Relaxed structures: Al2GeSiO7

One point defect at a time was put into Al2GeSiO7: O vacancy (site 3 of 7); O vacancy (site 4 of 7); Ge-on-Si antisite. The perfect cell has 44 atoms. Its lattice was held, and the atoms relaxed.

Al2GeSiO7 (Cc), relaxed in HSE06:
{"group": "Cc", "cell": {"a": 7.075, "b": 7.694, "c": 9.553, "beta": 110.98}, "sites": [["Al", "4a", 0.1711, 0.4252, 0.4768], ["Al", "4a", 0.3287, 0.0774, 0.5215], ["Ge", "4a", 0.2347, 0.2463, 0.7948], ["O", "4a", 0.1061, 0.4053, 0.1045], ["O", "4a", 0.2139, 0.2291, 0.3631], ["O", "4a", 0.2285, 0.0776, 0.11], ["O", "4a", 0.2789, 0.2696, 0.6254], ["O", "4a", 0.2929, 0.4296, 0.9003], ["O", "4a", 0.398, 0.0817, 0.8979], ["O", "4a", 0.4883, 0.3268, 0.2504], ["Si", "4a", 0.259, 0.2523, 0.2052]]}

Al2GeSiO7 (Cc), relaxed in PBEsol:
{"group": "Cc", "cell": {"a": 7.063, "b": 7.72, "c": 9.566, "beta": 111.02}, "sites": [["Al", "4a", 0.1722, 0.426, 0.4771], ["Al", "4a", 0.3263, 0.0768, 0.5208], ["Ge", "4a", 0.2358, 0.2475, 0.7954], ["O", "4a", 0.1059, 0.4076, 0.105], ["O", "4a", 0.2109, 0.2296, 0.3629], ["O", "4a", 0.2238, 0.0779, 0.1083], ["O", "4a", 0.2814, 0.2698, 0.6256], ["O", "4a", 0.3003, 0.4301, 0.9028], ["O", "4a", 0.3974, 0.0792, 0.8963], ["O", "4a", 0.4884, 0.328, 0.2511], ["Si", "4a", 0.2577, 0.2522, 0.2049]]}

Al2GeSiO7 (Cc), relaxed in r2SCAN:
{"group": "Cc", "cell": {"a": 7.039, "b": 7.7, "c": 9.548, "beta": 110.98}, "sites": [["Al", "4a", 0.1724, 0.4257, 0.4774], ["Al", "4a", 0.3266, 0.077, 0.5206], ["Ge", "4a", 0.2363, 0.2472, 0.7953], ["O", "4a", 0.1058, 0.4067, 0.1051], ["O", "4a", 0.2116, 0.2291, 0.3627], ["O", "4a", 0.2245, 0.078, 0.1083], ["O", "4a", 0.2807, 0.2699, 0.6258], ["O", "4a", 0.2982, 0.4295, 0.9025], ["O", "4a", 0.3979, 0.0803, 0.8968], ["O", "4a", 0.4885, 0.326, 0.2508], ["Si", "4a", 0.2574, 0.252, 0.2047]]}

Al2GeSiO7 (Cc), relaxed in r2SCAN+rVV10:
{"group": "Cc", "cell": {"a": 6.995, "b": 7.688, "c": 9.531, "beta": 110.95}, "sites": [["Al", "4a", 0.1738, 0.4263, 0.4779], ["Al", "4a", 0.3246, 0.0766, 0.5199], ["Ge", "4a", 0.238, 0.248, 0.7957], ["O", "4a", 0.1055, 0.4082, 0.1057], ["O", "4a", 0.2095, 0.2292, 0.3623], ["O", "4a", 0.2207, 0.0784, 0.1067], ["O", "4a", 0.2823, 0.2702, 0.6259], ["O", "4a", 0.3031, 0.4292, 0.9047], ["O", "4a", 0.3978, 0.0787, 0.8956], ["O", "4a", 0.4887, 0.325, 0.251], ["Si", "4a", 0.256, 0.2518, 0.2044]]}

A neutral O vacancy (site 3 of 7) in Al2GeSiO7 (Cc), 44-atom cell, relaxed in HSE06:
43
Lattice="7.0754 0 -0.0245 0 -7.6942 0 -0.1482 3.8471 -8.9193" pbc="T T T"
Al 5.665 -0.609 -8.745
Al 2.094 3.26 -8.747
O 0.261 -0.717 -7.977
O 4.644 0.582 -7.963
O 3.775 3.121 -7.982
O 1.104 -3.245 -7.904
O 4.965 -2.095 -7.806
O 1.386 1.799 -7.786
Si 1.018 -1.882 -7.078
Si 4.552 1.934 -7.139
O 2.498 -1.299 -6.734
O 5.996 2.547 -6.702
Ge 4.067 -1.888 -6.303
Ge 0.521 2.017 -6.263
O 3.708 1.715 -5.717
O 0.222 -2.042 -5.629
O 4.888 -0.638 -5.384
O 1.382 -4.425 -5.312
O 4.062 -3.267 -5.304
O 0.574 0.603 -5.326
Al 3.073 -4.549 -4.784
Al 6.551 -0.554 -4.677
Al 3.954 0.543 -4.266
Al 0.554 -3.165 -4.149
O 5.628 0.768 -3.563
O 6.601 -4.424 -3.456
O 2.922 -0.629 -3.502
O 3.227 -5.626 -3.371
O 6.729 -1.752 -3.342
Si 2.679 -2.049 -2.746
Si 6.396 -5.785 -2.647
O 4.202 -2.599 -2.315
O 0.757 -6.435 -2.216
Ge 2.331 -5.808 -1.854
Ge 5.772 -2.002 -1.876
O 5.529 -5.618 -1.238
O 1.957 -1.754 -1.222
O 2.333 -4.361 -0.975
O 3.15 -7.034 -0.902
O 6.655 -3.211 -0.931
O 5.858 -0.586 -0.936
Al 4.816 -7.117 -0.23
Al 1.259 -3.224 -0.231

A neutral O vacancy (site 3 of 7) in Al2GeSiO7 (Cc), 44-atom cell, relaxed in PBEsol:
43
Lattice="7.0627 0 -0.0314 0 -7.7199 0 -0.1392 3.86 -8.9287" pbc="T T T"
Al 5.647 -0.607 -8.766
Al 2.084 3.272 -8.767
O 0.266 -0.704 -7.985
O 4.615 0.588 -7.99
O 3.773 3.15 -7.99
O 1.081 -3.257 -7.929
O 4.982 -2.103 -7.818
O 1.407 1.802 -7.796
Si 4.542 1.942 -7.15
Si 1.014 -1.892 -7.091
O 2.499 -1.296 -6.745
O 5.99 2.566 -6.709
Ge 4.072 -1.901 -6.309
Ge 0.533 2.017 -6.265
O 3.685 1.73 -5.725
O 0.207 -2.046 -5.638
O 4.886 -0.618 -5.411
O 1.388 -4.415 -5.331
O 4.112 -3.276 -5.289
O 0.624 0.603 -5.31
Al 3.078 -4.541 -4.774
Al 6.55 -0.546 -4.685
Al 3.932 0.542 -4.283
Al 0.543 -3.182 -4.164
O 5.616 0.755 -3.571
O 6.57 -4.442 -3.481
O 2.895 -0.642 -3.526
O 3.236 -5.647 -3.373
O 6.741 -1.754 -3.348
Si 2.67 -2.069 -2.76
Si 6.377 -5.805 -2.657
O 4.199 -2.626 -2.324
O 0.752 -6.471 -2.21
Ge 2.329 -5.822 -1.851
Ge 5.767 -2 -1.878
O 5.497 -5.639 -1.246
O 1.94 -1.77 -1.231
O 2.373 -4.37 -0.962
O 6.646 -3.241 -0.951
O 3.145 -7.079 -0.92
O 5.892 -0.586 -0.921
Al 4.813 -7.148 -0.23
Al 1.262 -3.244 -0.228

A neutral O vacancy (site 3 of 7) in Al2GeSiO7 (Cc), 44-atom cell, relaxed in r2SCAN:
43
Lattice="7.0392 0 -0.0305 0 -7.7 0 -0.1398 3.85 -8.9148" pbc="T T T"
Al 5.629 -0.606 -8.753
Al 2.079 3.262 -8.754
O 0.26 -0.707 -7.968
O 4.605 0.588 -7.976
O 3.759 3.134 -7.978
O 1.081 -3.245 -7.92
O 4.958 -2.097 -7.805
O 1.397 1.798 -7.781
Si 1.007 -1.888 -7.081
Si 4.525 1.935 -7.14
O 2.49 -1.309 -6.729
O 5.971 2.543 -6.7
Ge 4.062 -1.896 -6.3
Ge 0.534 2.012 -6.254
O 3.678 1.721 -5.718
O 0.208 -2.045 -5.633
O 4.869 -0.626 -5.397
O 1.385 -4.413 -5.319
O 4.085 -3.271 -5.292
O 0.607 0.604 -5.305
Al 3.07 -4.538 -4.77
Al 6.527 -0.549 -4.676
Al 3.923 0.543 -4.276
Al 0.54 -3.172 -4.16
O 5.597 0.759 -3.563
O 6.548 -4.43 -3.477
O 2.891 -0.634 -3.515
O 3.222 -5.626 -3.366
O 6.708 -1.749 -3.344
Si 2.66 -2.055 -2.754
Si 6.355 -5.787 -2.655
O 4.184 -2.602 -2.316
O 0.754 -6.433 -2.211
Ge 5.752 -1.996 -1.875
Ge 2.329 -5.807 -1.846
O 5.486 -5.621 -1.247
O 1.937 -1.762 -1.229
O 3.138 -7.055 -0.916
O 2.354 -4.371 -0.946
O 6.626 -3.225 -0.945
O 5.86 -0.587 -0.923
Al 4.798 -7.127 -0.228
Al 1.26 -3.234 -0.223

A neutral O vacancy (site 3 of 7) in Al2GeSiO7 (Cc), 44-atom cell, relaxed in r2SCAN+rVV10:
43
Lattice="6.995 0 -0.0344 0 -7.6881 0 -0.1339 3.844 -8.9002" pbc="T T T"
Al 5.586 -0.602 -8.748
Al 2.06 3.258 -8.75
O 0.258 -0.696 -7.951
O 4.559 0.591 -7.978
O 3.736 3.14 -7.962
O 1.059 -3.24 -7.922
O 4.941 -2.096 -7.795
O 1.403 1.792 -7.767
Si 0.995 -1.889 -7.074
Si 4.491 1.932 -7.131
O 2.477 -1.316 -6.717
O 5.939 2.533 -6.688
Ge 4.05 -1.898 -6.289
Ge 0.546 2.005 -6.241
O 3.644 1.723 -5.711
O 0.193 -2.043 -5.628
O 4.843 -0.612 -5.402
O 1.384 -4.394 -5.319
O 4.097 -3.265 -5.272
O 0.633 0.605 -5.28
Al 3.063 -4.517 -4.752
Al 6.494 -0.542 -4.669
Al 3.887 0.541 -4.279
Al 0.529 -3.17 -4.163
O 5.558 0.749 -3.557
O 6.488 -4.424 -3.49
O 2.855 -0.638 -3.523
O 3.211 -5.614 -3.358
O 6.679 -1.742 -3.34
Si 2.637 -2.057 -2.756
Si 6.306 -5.775 -2.657
O 4.161 -2.596 -2.315
O 0.748 -6.415 -2.203
Ge 5.726 -1.989 -1.871
Ge 2.324 -5.794 -1.838
O 5.435 -5.611 -1.252
O 1.915 -1.765 -1.234
O 6.589 -3.232 -0.957
O 3.122 -7.059 -0.928
O 2.37 -4.369 -0.92
O 5.851 -0.588 -0.908
Al 4.776 -7.121 -0.226
Al 1.26 -3.236 -0.217

A neutral O vacancy (site 4 of 7) in Al2GeSiO7 (Cc), 44-atom cell, relaxed in HSE06:
43
Lattice="7.0754 0 -0.0245 0 -7.6942 0 -0.1482 3.8471 -8.9193" pbc="T T T"
Al 2.079 3.284 -8.751
Al 5.56 -0.688 -8.674
O 0.193 -0.661 -8.063
O 1.082 -3.183 -7.983
O 4.671 0.625 -7.998
O 3.75 3.103 -8.002
O 4.897 -2.121 -7.802
O 1.315 1.819 -7.841
Si 0.973 -1.846 -7.124
Si 4.509 1.948 -7.104
O 2.451 -1.276 -6.738
O 5.96 2.54 -6.683
Ge 4.014 -1.893 -6.279
Ge 0.481 1.973 -6.287
O 0.141 -2.051 -5.709
O 3.644 1.741 -5.706
O 1.303 -4.455 -5.384
O 4.083 -3.324 -5.383
O 4.86 -0.626 -5.403
O 0.54 0.544 -5.375
Al 2.962 -4.426 -4.672
Al 6.52 -0.577 -4.643
Al 3.955 0.591 -4.277
Al 0.436 -3.199 -4.247
O 5.63 0.769 -3.564
O 2.14 -3.115 -3.537
O 2.988 -0.62 -3.48
O 3.233 -5.628 -3.357
O 6.565 -4.426 -3.428
O 6.792 -1.78 -3.35
Si 6.399 -5.799 -2.642
Si 2.937 -1.97 -2.624
O 0.769 -6.437 -2.235
O 4.384 -2.532 -2.198
Ge 2.339 -5.812 -1.852
Ge 6.081 -2.165 -1.674
O 5.556 -5.578 -1.223
O 2.017 -1.756 -1.235
O 3.172 -7.039 -0.913
O 2.299 -4.378 -0.942
O 5.948 -0.584 -0.927
Al 1.236 -3.197 -0.277
Al 4.836 -7.193 -0.227

A neutral O vacancy (site 4 of 7) in Al2GeSiO7 (Cc), 44-atom cell, relaxed in PBEsol:
43
Lattice="7.0627 0 -0.0314 0 -7.7199 0 -0.1392 3.86 -8.9287" pbc="T T T"
Al 2.069 3.301 -8.77
Al 5.543 -0.678 -8.7
O 0.196 -0.646 -8.072
O 1.06 -3.19 -8.008
O 4.639 0.634 -8.027
O 3.747 3.133 -8.009
O 4.912 -2.128 -7.815
O 1.334 1.824 -7.849
Si 0.969 -1.851 -7.136
Si 4.497 1.957 -7.117
O 2.452 -1.269 -6.747
O 5.953 2.556 -6.686
Ge 4.018 -1.907 -6.285
Ge 0.491 1.969 -6.288
O 0.127 -2.053 -5.716
O 3.619 1.752 -5.718
O 1.304 -4.452 -5.403
O 4.124 -3.34 -5.374
O 4.858 -0.608 -5.428
O 0.588 0.538 -5.364
Al 2.967 -4.436 -4.679
Al 6.519 -0.576 -4.649
Al 0.427 -3.212 -4.258
Al 3.937 0.589 -4.294
O 5.622 0.759 -3.575
O 2.136 -3.141 -3.541
O 2.96 -0.625 -3.502
O 3.248 -5.645 -3.364
O 6.54 -4.436 -3.435
O 6.794 -1.787 -3.355
Si 6.386 -5.822 -2.653
Si 2.928 -1.977 -2.633
O 0.771 -6.476 -2.235
O 4.378 -2.55 -2.202
Ge 2.342 -5.825 -1.852
Ge 6.081 -2.183 -1.668
O 5.53 -5.606 -1.231
O 1.995 -1.765 -1.243
O 3.171 -7.081 -0.93
O 2.339 -4.389 -0.926
O 5.976 -0.588 -0.918
Al 1.24 -3.217 -0.275
Al 4.84 -7.222 -0.231

A neutral O vacancy (site 4 of 7) in Al2GeSiO7 (Cc), 44-atom cell, relaxed in r2SCAN:
43
Lattice="7.0392 0 -0.0305 0 -7.7 0 -0.1398 3.85 -8.9148" pbc="T T T"
Al 2.065 3.29 -8.755
Al 5.523 -0.683 -8.684
O 0.193 -0.652 -8.059
O 1.061 -3.183 -7.994
O 4.628 0.626 -8.007
O 3.734 3.116 -7.997
O 4.89 -2.126 -7.8
O 1.327 1.816 -7.834
Si 0.964 -1.848 -7.127
Si 4.481 1.948 -7.106
O 2.444 -1.281 -6.739
O 5.935 2.534 -6.681
Ge 4.008 -1.9 -6.276
Ge 0.494 1.967 -6.279
O 0.132 -2.051 -5.711
O 3.614 1.744 -5.709
O 1.304 -4.447 -5.393
O 4.096 -3.325 -5.366
O 4.843 -0.615 -5.413
O 0.572 0.544 -5.354
Al 2.958 -4.425 -4.667
Al 6.497 -0.574 -4.639
Al 0.426 -3.203 -4.255
Al 3.926 0.589 -4.286
O 5.601 0.76 -3.565
O 2.127 -3.126 -3.533
O 2.955 -0.623 -3.495
O 3.232 -5.629 -3.355
O 6.518 -4.431 -3.443
O 6.768 -1.781 -3.35
Si 6.361 -5.803 -2.651
Si 2.916 -1.969 -2.629
O 0.769 -6.438 -2.232
O 4.364 -2.529 -2.2
Ge 2.338 -5.81 -1.848
Ge 6.063 -2.171 -1.67
O 5.516 -5.583 -1.232
O 1.996 -1.758 -1.24
O 3.162 -7.055 -0.924
O 2.318 -4.381 -0.924
O 5.944 -0.587 -0.92
Al 1.235 -3.204 -0.273
Al 4.822 -7.203 -0.227

A neutral O vacancy (site 4 of 7) in Al2GeSiO7 (Cc), 44-atom cell, relaxed in r2SCAN+rVV10:
43
Lattice="6.995 0 -0.0344 0 -7.6881 0 -0.1339 3.844 -8.9002" pbc="T T T"
Al 5.481 -0.673 -8.683
Al 2.047 3.288 -8.748
O 1.037 -3.175 -7.995
O 0.191 -0.64 -8.044
O 4.572 0.626 -8.008
O 3.713 3.124 -7.979
O 4.876 -2.123 -7.791
O 1.335 1.811 -7.818
Si 0.952 -1.846 -7.119
Si 4.446 1.942 -7.099
O 2.432 -1.286 -6.728
O 5.902 2.517 -6.671
Ge 3.996 -1.902 -6.267
Ge 0.505 1.957 -6.264
O 0.121 -2.046 -5.703
O 3.579 1.742 -5.705
O 1.302 -4.428 -5.394
O 4.818 -0.603 -5.417
O 4.1 -3.318 -5.344
O 0.599 0.543 -5.327
Al 2.951 -4.414 -4.658
Al 6.466 -0.57 -4.629
Al 0.416 -3.2 -4.256
Al 3.893 0.586 -4.289
O 5.563 0.749 -3.559
O 6.458 -4.425 -3.456
O 2.112 -3.131 -3.524
O 2.919 -0.625 -3.503
O 3.225 -5.617 -3.35
O 6.735 -1.779 -3.343
Si 6.315 -5.792 -2.654
Si 2.892 -1.965 -2.629
O 0.767 -6.421 -2.228
O 4.34 -2.521 -2.198
Ge 2.336 -5.796 -1.843
Ge 6.036 -2.172 -1.666
O 5.47 -5.574 -1.238
O 1.973 -1.755 -1.242
O 3.147 -7.055 -0.932
O 2.332 -4.376 -0.906
O 5.931 -0.59 -0.91
Al 1.236 -3.205 -0.266
Al 4.802 -7.195 -0.226
